Relaxed structures: Ca2Au4Ga3Sn

In Ca2Au4Ga3Sn, one Au atom in 12 (site 3 of 3) was replaced by Cu or Zn. All runs used one cell of 30 atoms, in which the atoms and the lattice relaxed.

Ca2Au4Ga3Sn (C222), relaxed in r2SCAN:
{"group": "C222", "cell": {"a": 6.265, "b": 6.303, "c": 10.754}, "sites": [["Au", "2a", 0, 0, 0], ["Au", "2b", 0, 0.5, 0], ["Au", "4k", 0.25, 0.25, 0.353], ["Ca", "4k", 0.25, 0.25, 0.7606], ["Ga", "2c", 0, 0.5, 0.5], ["Ga", "4k", 0.25, 0.25, 0.1218], ["Sn", "2d", 0, 0, 0.5]]}

Ca2Au4Ga3Sn (C222), relaxed in PBEsol:
{"group": "C222", "cell": {"a": 6.211, "b": 6.253, "c": 10.744}, "sites": [["Au", "2a", 0, 0, 0], ["Au", "2b", 0, 0.5, 0], ["Au", "4k", 0.25, 0.25, 0.3528], ["Ca", "4k", 0.25, 0.25, 0.761], ["Ga", "2c", 0, 0.5, 0.5], ["Ga", "4k", 0.25, 0.25, 0.1228], ["Sn", "2d", 0, 0, 0.5]]}

Ca2Au4Ga3Sn (C222), relaxed in HSE06:
{"group": "C222", "cell": {"a": 6.295, "b": 6.336, "c": 10.783}, "sites": [["Au", "2a", 0, 0, 0], ["Au", "2b", 0, 0.5, 0], ["Au", "4k", 0.25, 0.25, 0.3529], ["Ca", "4k", 0.25, 0.25, 0.7599], ["Ga", "2c", 0, 0.5, 0.5], ["Ga", "4k", 0.25, 0.25, 0.1208], ["Sn", "2d", 0, 0, 0.5]]}

Ca2Au4Ga3Sn (C222), relaxed in HSE12:
{"group": "C222", "cell": {"a": 6.291, "b": 6.332, "c": 10.774}, "sites": [["Au", "2a", 0, 0, 0], ["Au", "2b", 0, 0.5, 0], ["Au", "4k", 0.25, 0.25, 0.3528], ["Ca", "4k", 0.25, 0.25, 0.7594], ["Ga", "2c", 0, 0.5, 0.5], ["Ga", "4k", 0.25, 0.25, 0.1206], ["Sn", "2d", 0, 0, 0.5]]}

Cu substituting for Au (site 3 of 3) in Ca2Au4Ga3Sn (C222), 1 in 12, relaxed in r2SCAN:
30
Lattice="4.4459 4.4432 0 -8.8375 4.3888 0 0 0 10.6959" pbc="T T T"
Au -4.41 4.407 0.014
Au -2.187 6.629 0.015
Ga -6.642 4.419 1.297
Ga -2.178 4.394 1.297
Ga 2.232 4.434 1.323
Ca 0.009 2.213 2.584
Ca -4.415 6.639 2.577
Ca 0.041 6.618 2.577
Au -6.633 4.39 3.779
Au -2.186 4.424 3.779
Au 2.232 4.434 3.813
Sn -4.41 4.407 5.348
Sn 0.007 0.072 5.412
Ga -2.146 2.209 5.422
Ga 2.165 2.216 5.422
Sn 0.012 4.353 5.412
Ga -2.187 6.629 5.352
Cu 0.009 2.213 6.823
Au -4.404 6.628 6.922
Au 0.031 6.629 6.922
Ca -6.615 4.393 8.131
Ca -2.205 4.42 8.131
Ca 2.232 4.434 8.11
Ga 0.009 2.213 9.193
Ga -4.42 6.64 9.415
Ga 0.047 6.617 9.415
Au -0.013 0.06 10.664
Au -2.144 2.188 10.661
Au 2.162 2.237 10.661
Au 0.031 4.365 10.664

Cu substituting for Au (site 3 of 3) in Ca2Au4Ga3Sn (C222), 1 in 12, relaxed in PBEsol:
30
Lattice="4.4091 4.4068 0 -8.7645 4.353 0 0 0 10.6876" pbc="T T T"
Au -4.373 4.371 0.016
Au -2.169 6.574 0.015
Ga -6.587 4.383 1.308
Ga -2.159 4.359 1.308
Ga 2.213 4.398 1.329
Ca 0.009 2.194 2.583
Ca -4.378 6.584 2.568
Ca 0.041 6.565 2.568
Au -6.581 4.356 3.776
Au -2.166 4.386 3.776
Au 2.213 4.398 3.805
Sn -4.373 4.371 5.345
Sn 0.004 0.065 5.409
Ga -2.137 2.189 5.417
Ga 2.154 2.2 5.417
Sn 0.014 4.324 5.409
Ga -2.169 6.574 5.351
Cu 0.009 2.194 6.813
Au -4.366 6.572 6.926
Au 0.029 6.577 6.926
Ca -6.56 4.357 8.126
Ca -2.187 4.385 8.126
Ca 2.213 4.398 8.103
Ga 0.009 2.194 9.165
Ga -4.387 6.587 9.403
Ga 0.05 6.562 9.403
Au -0.012 0.065 10.653
Au -2.119 2.172 10.652
Au 2.137 2.217 10.652
Au 0.03 4.323 10.653

Cu substituting for Au (site 3 of 3) in Ca2Au4Ga3Sn (C222), 1 in 12, relaxed in HSE06:
30
Lattice="4.4697 4.4661 0 -8.8858 4.4123 0 0 0 10.7389" pbc="T T T"
Au -4.434 4.43 0.006
Au -2.199 6.663 0.006
Ga -6.677 4.442 1.286
Ga -2.191 4.419 1.286
Ga 2.244 4.457 1.33
Ca 0.009 2.224 2.596
Ca -4.435 6.671 2.591
Ca 0.037 6.655 2.591
Au -6.664 4.411 3.784
Au -2.204 4.449 3.784
Au 2.244 4.457 3.834
Sn 0.014 0.072 5.428
Ga -2.17 2.221 5.43
Ga 2.188 2.227 5.43
Sn -4.434 4.43 5.369
Sn 0.003 4.376 5.428
Ga -2.199 6.663 5.371
Cu 0.009 2.224 6.874
Au -4.431 6.666 6.95
Au 0.033 6.661 6.95
Ca 2.244 4.457 8.137
Ca -6.65 4.417 8.16
Ca -2.218 4.444 8.16
Ga 0.009 2.224 9.276
Ga -4.444 6.675 9.458
Ga 0.045 6.651 9.458
Au -0.019 0.052 10.717
Au -2.165 2.195 10.71
Au 2.183 2.253 10.71
Au 0.037 4.396 10.717

Cu substituting for Au (site 3 of 3) in Ca2Au4Ga3Sn (C222), 1 in 12, relaxed in HSE12:
30
Lattice="4.4679 4.464 0 -8.8805 4.4086 0 0 0 10.7285" pbc="T T T"
Au -4.431 4.427 0.003
Au -2.197 6.659 0.004
Ga -6.673 4.439 1.279
Ga -2.189 4.415 1.279
Ga 2.243 4.455 1.33
Ca 0.009 2.223 2.598
Ca -4.431 6.666 2.593
Ca 0.037 6.652 2.593
Au -6.659 4.408 3.776
Au -2.203 4.447 3.776
Au 2.243 4.455 3.834
Sn 0.017 0.075 5.422
Ga -2.169 2.221 5.422
Ga 2.187 2.224 5.422
Sn -4.431 4.427 5.363
Sn 0.001 4.371 5.422
Ga -2.197 6.659 5.365
Cu 0.009 2.223 6.875
Au -4.429 6.662 6.942
Au 0.035 6.656 6.942
Ca -6.647 4.414 8.147
Ca -2.215 4.44 8.147
Ca 2.243 4.455 8.123
Ga 0.009 2.223 9.279
Ga 0.045 6.647 9.45
Ga -4.439 6.671 9.45
Au -0.021 0.05 10.709
Au -2.167 2.191 10.701
Au 2.185 2.255 10.701
Au 0.04 4.396 10.709

Zn substituting for Au (site 3 of 3) in Ca2Au4Ga3Sn (C222), 1 in 12, relaxed in r2SCAN:
30
Lattice="4.4651 4.4541 0 -8.8642 4.3879 0 0 0 10.7374" pbc="T T T"
Au -4.421 4.41 0.01
Au -2.189 6.637 0.001
Ga -6.654 4.412 1.3
Ga -2.188 4.408 1.3
Ga 2.244 4.443 1.325
Ca 0.011 2.216 2.552
Ca -4.416 6.636 2.556
Ca 0.039 6.638 2.556
Au -6.637 4.382 3.786
Au -2.205 4.438 3.786
Au 2.244 4.443 3.815
Sn 0.012 0.059 5.395
Ga -2.195 2.21 5.391
Ga 2.217 2.222 5.391
Sn -4.421 4.41 5.373
Sn 0.01 4.373 5.395
Ga -2.189 6.637 5.366
Zn 0.011 2.216 6.948
Au -4.411 6.645 6.941
Au 0.034 6.629 6.941
Ca -6.622 4.384 8.185
Ca -2.22 4.436 8.185
Ca 2.244 4.443 8.178
Ga 0.011 2.216 9.372
Ga -4.417 6.634 9.433
Ga 0.04 6.64 9.433
Au -0.01 0.019 10.726
Au -2.193 2.193 10.715
Au 2.215 2.239 10.715
Au 0.032 4.414 10.726

Zn substituting for Au (site 3 of 3) in Ca2Au4Ga3Sn (C222), 1 in 12, relaxed in PBEsol:
30
Lattice="4.4336 4.4202 0 -8.7921 4.345 0 0 0 10.7206" pbc="T T T"
Au -4.384 4.37 0.013
Ga -6.597 4.369 1.311
Ga -2.17 4.371 1.311
Ga 2.229 4.408 1.326
Ca 0.013 2.198 2.544
Ca -4.376 6.577 2.547
Ca 0.042 6.583 2.547
Au -6.583 4.34 3.782
Au -2.184 4.4 3.782
Au 2.229 4.408 3.8
Sn 0.009 0.059 5.385
Ga -2.181 2.187 5.378
Ga 2.206 2.208 5.378
Sn 0.016 4.336 5.385
Sn -4.384 4.37 5.368
Ga -2.167 6.58 5.366
Zn 0.013 2.198 6.938
Au -4.376 6.589 6.935
Au 0.043 6.571 6.935
Ca -6.568 4.342 8.174
Ca -2.199 4.398 8.174
Ca 2.229 4.408 8.171
Ga 0.013 2.198 9.344
Ga -4.378 6.575 9.411
Ga 0.044 6.585 9.411
Au -0.007 0.02 10.712
Au -2.172 2.177 10.696
Au 2.197 2.218 10.696
Au 0.032 4.375 10.712
Au -2.167 6.58 10.719

Zn substituting for Au (site 3 of 3) in Ca2Au4Ga3Sn (C222), 1 in 12, relaxed in HSE06:
30
Lattice="4.4931 4.4819 0 -8.9223 4.4177 0 0 0 10.7639" pbc="T T T"
Au -4.45 4.439 0.013
Au -2.204 6.68 0.006
Ga -6.7 4.445 1.288
Ga -2.201 4.433 1.288
Ga 2.257 4.471 1.319
Ca 0.011 2.23 2.567
Ca -4.444 6.678 2.568
Ca 0.036 6.682 2.568
Au -6.68 4.419 3.79
Au -2.221 4.459 3.79
Au 2.257 4.471 3.823
Sn 0.013 0.045 5.401
Ga -2.224 2.224 5.396
Sn -4.45 4.439 5.382
Sn 0.008 4.416 5.401
Ga -6.677 6.654 5.396
Ga -2.204 6.68 5.37
Zn 0.011 2.23 6.968
Au -4.435 6.682 6.967
Au 0.027 6.678 6.967
Ca -6.664 4.413 8.2
Ca -2.237 4.465 8.2
Ca 2.257 4.471 8.191
Ga 0.011 2.23 9.427
Ga -4.445 6.677 9.473
Ga 0.037 6.683 9.473
Au -2.212 2.204 10.741
Au 2.234 2.256 10.741
Au -0.013 0.015 10.754
Au 0.035 4.446 10.754

Zn substituting for Au (site 3 of 3) in Ca2Au4Ga3Sn (C222), 1 in 12, relaxed in HSE12:
30
Lattice="4.489 4.4761 0 -8.9152 4.4131 0 0 0 10.7583" pbc="T T T"
Au -4.447 4.434 0.013
Au -2.203 6.672 0.006
Ga -6.696 4.442 1.282
Ga -2.198 4.426 1.282
Ga 2.255 4.466 1.32
Ca 0.01 2.228 2.57
Ca -4.439 6.67 2.569
Ca 0.034 6.674 2.569
Au -6.676 4.417 3.785
Au -2.218 4.451 3.785
Au 2.255 4.466 3.826
Sn 0.015 0.044 5.399
Ga -2.222 2.223 5.396
Sn -4.447 4.434 5.375
Sn 0.006 4.411 5.399
Ga -6.672 6.645 5.396
Ga -2.203 6.672 5.363
Zn 0.01 2.228 6.968
Au -4.429 6.673 6.963
Au 0.024 6.671 6.963
Ca -6.658 4.409 8.193
Ca -2.236 4.459 8.193
Ca 2.255 4.466 8.181
Ga 0.01 2.228 9.429
Ga -4.441 6.67 9.47
Ga 0.036 6.675 9.47
Au -0.016 0.013 10.75
Au -2.212 2.199 10.735
Au 2.233 2.256 10.735
Au 0.037 4.442 10.75
